Relaxed structures: NbWS4

One point defect at a time was put into NbWS4: Nb vacancy; W-on-Nb antisite; W vacancy. The perfect cell has 24 atoms. Its lattice was held, and the atoms relaxed.

A neutral Nb vacancy in NbWS4 (Pmmn), 24-atom cell, relaxed in PBE+D3(BJ) (VASP):
{"group": "Amm2", "cell": {"a": 11.945, "b": 6.462, "c": 11.214}, "sites": [["Nb", "2a", 0, 0, 0.0346], ["Nb", "4e", 0.5, 0.2494, 0.9602], ["S", "4c", 0.127, 0, 0.2136], ["S", "4c", 0.1279, 0, 0.7117], ["S", "4c", 0.3679, 0, 0.0444], ["S", "4c", 0.3682, 0, 0.544], ["S", "8f", 0.1329, 0.2441, 0.9536], ["S", "8f", 0.3707, 0.2498, 0.289], ["W", "2b", 0.5, 0, 0.2065], ["W", "2b", 0.5, 0, 0.7068], ["W", "4d", 0, 0.2392, 0.7976]]}

A neutral W-on-Nb antisite in NbWS4 (Pmmn), 24-atom cell, relaxed in PBE+D3(BJ) (VASP):
{"group": "Amm2", "cell": {"a": 11.945, "b": 6.462, "c": 11.214}, "sites": [["Nb", "2a", 0, 0, 0.0413], ["Nb", "4e", 0.5, 0.2497, 0.9608], ["S", "4c", 0.1282, 0, 0.7079], ["S", "4c", 0.13, 0, 0.2106], ["S", "4c", 0.3679, 0, 0.0444], ["S", "4c", 0.368, 0, 0.5444], ["S", "8f", 0.13, 0.2461, 0.4566], ["S", "8f", 0.3707, 0.2499, 0.2895], ["W", "2a", 0, 0, 0.5403], ["W", "2b", 0.5, 0, 0.2067], ["W", "2b", 0.5, 0, 0.7069], ["W", "4d", 0, 0.2486, 0.2919]]}

A neutral W vacancy in NbWS4 (Pmmn), 24-atom cell, relaxed in PBE+D3(BJ) (VASP):
{"group": "Amm2", "cell": {"a": 11.945, "b": 6.462, "c": 11.214}, "sites": [["Nb", "2a", 0, 0, 0.0381], ["Nb", "2a", 0, 0, 0.5383], ["Nb", "4e", 0.5, 0.2375, 0.4595], ["S", "4c", 0.1292, 0, 0.7093], ["S", "4c", 0.1292, 0, 0.2095], ["S", "4c", 0.3626, 0, 0.5354], ["S", "4c", 0.3713, 0, 0.0487], ["S", "8f", 0.132, 0.2495, 0.9546], ["S", "8f", 0.3704, 0.244, 0.2929], ["W", "2b", 0.5, 0, 0.2175], ["W", "4d", 0, 0.2498, 0.2923]]}
